Tetragonal AgYTe2 from first principles

This crystal was built from AgInTe2 (I-42d) by replacing In by Y.

Method
Structure relaxed by LDA in the program GPAW. Also run on that structure: the hybrid HSE06@PBE (GPAW). Relaxed separately: the machine-learned potential PET-OMat-S.

Computing times, on virtual CPUs of a shared server
Method | k-points | One run
LDA (GPAW) | 6×6×6 | 4.4 min on 2 CPUs
HSE06@PBE (GPAW) | 3×3×3 | 2.6 min on 4 CPUs
PET-OMat-S | n/a | under 1 s on 1 CPU
One run is the wall time to compute the 8-atom cell from scratch, at fixed geometry with those k-points, plus any analysis of its bands, orbitals and charges, which differs between methods.

Spin-orbit coupling is left out of the properties listed below, though the crystal holds Te.

Structure
The crystal is tetragonal (I-42d). Its primitive cell in extended XYZ format, in Å:
8
Lattice="-3.2003 3.2003 6.6652 3.2003 -3.2003 6.6652 3.2003 3.2003 -6.6652" pbc="T T T"
Ag 0 0 0
Ag 0 3.2 3.333
Y 0 0 6.665
Y 3.2 0 3.333
Te 1.455 1.6 1.666
Te -1.6 1.745 4.999
Te 4.8 1.455 -1.666
Te 1.745 1.6 8.332

Y has 4 Te at 2.90 Å; Ag has 4 Te at 2.73 Å.

Properties
Property | Method and value
Band gap (eV) | LDA gives 1.46, HSE06@PBE gives 2.41
Formation energy (eV/atom) | LDA gives −0.658, PET-OMat-S gives −0.767
Volume per atom (Å³) | LDA gives 34.13, PET-OMat-S gives 37.63
Bulk modulus (GPa) | PET-OMat-S gives 34
Harmonic-mean electron mass (m_e) | LDA gives 0.981

In LDA the gap is indirect; the valence edge is mainly Te p and Ag d; the conduction edge is mainly Y d. Local-orbital PBE in the program SIESTA disagrees on the harmonic-mean electron mass, giving 0.667 m_e.

Experiment
A sample of this composition has been made, with a cell that fits P-421m (Pöhls et al., 2018).

Stability
At 0 K, PET-OMat-S finds no imaginary vibration in a supercell of 64 atoms.